Computed properties of PdPt2NiS8 (C2/m)

PdPt2NiS8 was derived from Pt3NiSe8 (C2/m) by replacing Se by S, then replacing 33.3% of the Pt by Pd in an ordered pattern.

HSE06+D3: hybrid DFT (VASP), gave the structure
r2SCAN+D3(BJ): meta-GGA DFT (VASP), relaxed for itself
r2SCAN+rVV10: meta-GGA DFT (VASP), at the HSE06+D3 geometry
rev-vdW-DF2: plane-wave DFT (VASP), relaxed for itself

Computing times, on virtual CPUs of a shared AMD EPYC server
Method | k-points | One run
HSE06+D3 (VASP) | 3×3×3 | not given
rev-vdW-DF2 (VASP) | 6×6×6 | not given
r2SCAN+D3(BJ) (VASP) | 6×6×6 | not given
r2SCAN+rVV10 (VASP) | 6×6×6 | not given
PBEsol+DMFT (w2dynamics) | 6×6×6 | 17 min on 8 CPUs
One run is the wall time to compute the 12-atom cell from scratch, at fixed geometry with those k-points, plus any analysis of its bands, orbitals and charges, which differs between methods. Semilocal runs correct the energies, forces and stresses of HSE06+D3 (VASP) for a coarse k-mesh, and a single run's time leaves them out. DMFT's k-points and times are for primitive cells, which can have fewer atoms, and one run covers its bands and all the iterations of its loop.

The properties listed below are for a state with no moment on Ni. Spin-orbit coupling is left out of the properties listed below, though the crystal holds Pt. The formation energy's elemental references include the S8 molecule. HSE06+D3 (VASP): In tests on layered crystals, this functional mostly had a layer's own lattice within 1%, but put the layers 2 to 3% too far apart. The HSE06+D3 k-mesh is coarse, which can put its gap about 0.05 eV off. The density of states is a broadened average over interpolated bands, and can be 20% or more from the value at the Fermi level itself.

Property | Method and value
Band gap (eV) | HSE06+D3 gives 0.73, r2SCAN+D3(BJ) gives 0.15, r2SCAN+rVV10 gives 0.25, rev-vdW-DF2 gives 0.00
Formation energy (eV/atom) | r2SCAN+D3(BJ) gives −0.409, rev-vdW-DF2 gives −0.390
Volume per atom (Å³) | HSE06+D3 gives 19.09, r2SCAN+D3(BJ) gives 18.96, rev-vdW-DF2 gives 19.08
Density of states within 0.4 eV of E_F (states/eV per atom) | rev-vdW-DF2 gives 0.20

Dynamical mean-field theory (PBEsol+DMFT in w2dynamics; U = 8.5 eV and J = 0.93 eV on Ni d; U = 5.1 eV and J = 0.7 eV on Pd d; a static U of 3 eV on S p) describes the paramagnet at 600 K. Such results depend on U and J, and some true Mott insulators stay metals. The paramagnet is a semimetal, or has a gap too narrow to survive at this temperature. It has no large unscreened d moment.

The crystal is monoclinic (C2/m). Its primitive cell in POSCAR format:
PdPt2NiS8
1.0
-0.0157 6.9007 -0.0111
-0.0157 3.4407 5.9817
5.5553 -3.458 -1.9965
Ni S Pd Pt
1 8 1 2
Direct
0 0 0
0.2333 0.2333 0.217
0.7667 0.7667 0.783
0.2573 0.2573 0.774
0.7427 0.7427 0.226
0.7675 0.2466 0.7833
0.2325 0.7534 0.2167
0.7534 0.2325 0.2167
0.2466 0.7675 0.7833
0.5 0.5 0
0 0.5 0
0.5 0 0